Computed properties of Ti2Co8Zn3InGa2 (I4/mmm)

This crystal was derived from TiRh4Zn2Ga (P4/mmm) by replacing 25% of the Zn by In in an ordered pattern, then replacing Rh by Co.

How was it computed?
VASP relaxed the cell in r2SCAN, with PBE PAW potentials (Ti_sv, Co, Zn, Ga_d, In_d), a 450 eV cutoff, Gaussian smearing of 0.1 eV. A copy was also relaxed with PBEsol (VASP) and the machine-learned potential PET-OMat-S.

Computing times, on virtual CPUs of a shared Intel Xeon server
Method | k-points | One run
r2SCAN (VASP) | 6×6×6 | 3.7 min on 8 CPUs
PBEsol (VASP) | 6×6×6 | 1.8 min on 4 CPUs
r2SCAN+rVV10 (VASP) | 6×6×6 | 7 min on 8 CPUs
mBEEF (VASP) | 6×6×6 | 6 min on 8 CPUs
PET-OMat-S | n/a | under 1 s on 1 CPU
One run is the wall time to compute the 16-atom cell from scratch, at fixed geometry with those k-points, plus any analysis of its bands, orbitals and charges, which differs between methods.

The properties listed below are for a state with no moment on Co. Optical values are for the mean permittivity over polarisations, from direct transitions, broadened by 0.1 eV or more, and lack excitons, local fields and phonons. They have a k-mesh of their own (8×8×8), which can leave them a few per cent off. Free electrons have Gaussian fillings of 0.2 eV here, and an assumed damping of 0.1 eV. In tests on known metals, the reflectance of orange or red light was typically 5 points off, but up to 30 in coloured ones such as copper and gold.

Where are the atoms?
The crystal is tetragonal (I4/mmm). Its primitive cell in fractional coordinates:
a, b, c = 5.754, 5.754, 7.125 Å; α, β, γ = 113.82°, 113.82°, 90°
Ti 0.9998 0.9998 0.9997
Ti 0.5002 0.5002 0.0003
In 0.25 0.25 0.5
Zn 0.75 0.75 0.5
Zn 0 0.5 0
Zn 0.5 0 0
Ga 0.25 0.75 0.5
Ga 0.75 0.25 0.5
Co 0.381 0.8676 0.2486
Co 0.8676 0.381 0.2486
Co 0.6324 0.119 0.7514
Co 0.119 0.6324 0.7514
Co 0.8676 0.8676 0.2486
Co 0.381 0.381 0.2486
Co 0.119 0.119 0.7514
Co 0.6324 0.6324 0.7514

What does the calculation predict?
Property | r2SCAN | PBEsol | PET-OMat-S
Formation energy (eV/atom) | −0.144 | −0.265 | −0.216
Volume per atom (Å³) | 12.10 | 11.94 | 12.51
Reflectance at 589 nm (%) | 55.4 | 57.1 | n/a
Refractive index at 589 nm | 3.75 | 3.48 | n/a

It has no band gap in r2SCAN, and the states at the Fermi level are mainly Co d.

What is known of its stability?
At 0 K, PET-OMat-S finds no imaginary vibration in a supercell of 64 atoms.